Relaxed structures: HfZrTi2O8

In HfZrTi2O8, every Zr atom was replaced by V, Ge or Nb. Each began in the structure of HfZrTi2O8, and the atoms and the lattice relaxed within its symmetry.

HfZrTi2O8 (Pmm2), unstable to distortion according to a learned potential, relaxed in r2SCAN:
{"group": "Pmm2", "cell": {"a": 3.462, "b": 3.507, "c": 10.399}, "sites": [["Hf", "1a", 0, 0, 0.5051], ["O", "1b", 0, 0.5, 0.0793], ["O", "1b", 0, 0.5, 0.3448], ["O", "1b", 0, 0.5, 0.5992], ["O", "1b", 0, 0.5, 0.8359], ["O", "1c", 0.5, 0, 0.1501], ["O", "1c", 0.5, 0, 0.4074], ["O", "1c", 0.5, 0, 0.6698], ["O", "1c", 0.5, 0, 0.9134], ["Ti", "1a", 0, 0, 0.9965], ["Ti", "1d", 0.5, 0.5, 0.7528], ["Zr", "1d", 0.5, 0.5, 0.2456]]}

HfVTi2O8 (Pmm2), spin-polarized, unstable to distortion according to a learned potential, relaxed in PBEsol:
{"group": "Pmm2", "cell": {"a": 3.4, "b": 3.402, "c": 10.219}, "sites": [["Hf", "1a", 0, 0, 0.5013], ["O", "1b", 0, 0.5, 0.0834], ["O", "1b", 0, 0.5, 0.3318], ["O", "1b", 0, 0.5, 0.6012], ["O", "1b", 0, 0.5, 0.838], ["O", "1c", 0.5, 0, 0.1603], ["O", "1c", 0.5, 0, 0.4023], ["O", "1c", 0.5, 0, 0.6701], ["O", "1c", 0.5, 0, 0.9136], ["Ti", "1a", 0, 0, 0.9987], ["Ti", "1d", 0.5, 0.5, 0.245], ["V", "1d", 0.5, 0.5, 0.7544]]}

HfGeTi2O8 (Pmm2), unstable to distortion according to a learned potential, relaxed in r2SCAN (doubtful):
{"group": "Pmm2", "cell": {"a": 3.076, "b": 3.709, "c": 11.937}, "sites": [["Ge", "1d", 0.5, 0.5, 0.2224], ["Hf", "1a", 0, 0, 0.5212], ["O", "1b", 0, 0.5, 0.088], ["O", "1b", 0, 0.5, 0.3016], ["O", "1b", 0, 0.5, 0.5883], ["O", "1b", 0, 0.5, 0.8047], ["O", "1c", 0.5, 0, 0.1706], ["O", "1c", 0.5, 0, 0.4253], ["O", "1c", 0.5, 0, 0.6679], ["O", "1c", 0.5, 0, 0.9529], ["Ti", "1a", 0, 0, 0.0352], ["Ti", "1d", 0.5, 0.5, 0.7219]]}

HfGeTi2O8 (Pmm2), unstable to distortion according to a learned potential, relaxed in PBEsol:
{"group": "Pmm2", "cell": {"a": 3.064, "b": 3.716, "c": 12.005}, "sites": [["Ge", "1d", 0.5, 0.5, 0.2233], ["Hf", "1a", 0, 0, 0.5207], ["O", "1b", 0, 0.5, 0.0903], ["O", "1b", 0, 0.5, 0.304], ["O", "1b", 0, 0.5, 0.5869], ["O", "1b", 0, 0.5, 0.8013], ["O", "1c", 0.5, 0, 0.1711], ["O", "1c", 0.5, 0, 0.4246], ["O", "1c", 0.5, 0, 0.6657], ["O", "1c", 0.5, 0, 0.9557], ["Ti", "1a", 0, 0, 0.0381], ["Ti", "1d", 0.5, 0.5, 0.7185]]}

HfGeTi2O8 (Pmm2), held on the lattice of HfZrTi2O8, relaxed in r2SCAN:
{"group": "Pmm2", "cell": {"a": 3.461, "b": 3.508, "c": 10.401}, "sites": [["Ge", "1d", 0.5, 0.5, 0.2442], ["Hf", "1a", 0, 0, 0.5035], ["O", "1b", 0, 0.5, 0.0764], ["O", "1b", 0, 0.5, 0.3245], ["O", "1b", 0, 0.5, 0.5943], ["O", "1b", 0, 0.5, 0.833], ["O", "1c", 0.5, 0, 0.1668], ["O", "1c", 0.5, 0, 0.4112], ["O", "1c", 0.5, 0, 0.6732], ["O", "1c", 0.5, 0, 0.9206], ["Ti", "1a", 0, 0, 0.9996], ["Ti", "1d", 0.5, 0.5, 0.7528]]}

HfGeTi2O8 (Pmm2), held on the lattice of HfZrTi2O8, relaxed in PBEsol:
{"group": "Pmm2", "cell": {"a": 3.455, "b": 3.494, "c": 10.29}, "sites": [["Ge", "1d", 0.5, 0.5, 0.2443], ["Hf", "1a", 0, 0, 0.5033], ["O", "1b", 0, 0.5, 0.0782], ["O", "1b", 0, 0.5, 0.3281], ["O", "1b", 0, 0.5, 0.5966], ["O", "1b", 0, 0.5, 0.8353], ["O", "1c", 0.5, 0, 0.163], ["O", "1c", 0.5, 0, 0.4087], ["O", "1c", 0.5, 0, 0.6717], ["O", "1c", 0.5, 0, 0.9182], ["Ti", "1a", 0, 0, 0.9991], ["Ti", "1d", 0.5, 0.5, 0.7534]]}
